Relaxed structures: SiC

In SiC, one Si atom in 16 (site 2 of 2) was replaced by Al, Ga or Sb. All runs used one cell of 32 atoms, in which the atoms and the lattice relaxed.

Ga substituting for Si (site 2 of 2) in SiC (P63mc), 1 in 16, relaxed in PBEsol (GPAW):
{"group": "P3m1", "cell": {"a": 6.186, "c": 10.186}, "sites": [["C", "1a", 0, 0, 0.0006], ["C", "1a", 0, 0, 0.4876], ["C", "1b", "1/3", "2/3", 0.7512], ["C", "1c", "2/3", "1/3", 0.2503], ["C", "3d", 0.0004, 0.5002, 0.5005], ["C", "3d", 0.0007, 0.5004, 0.0025], ["C", "3d", 0.1675, 0.335, 0.2488], ["C", "3d", 0.3513, 0.1756, 0.7553], ["Ga", "1a", 0, 0, 0.6832], ["Si", "1a", 0, 0, 0.1883], ["Si", "1b", "1/3", "2/3", 0.939], ["Si", "1c", "2/3", "1/3", 0.4378], ["Si", "3d", 0.0001, 0.5001, 0.6871], ["Si", "3d", 0.0006, 0.5003, 0.188], ["Si", "3d", 0.1666, 0.3333, 0.4355], ["Si", "3d", 0.336, 0.168, 0.939]]}
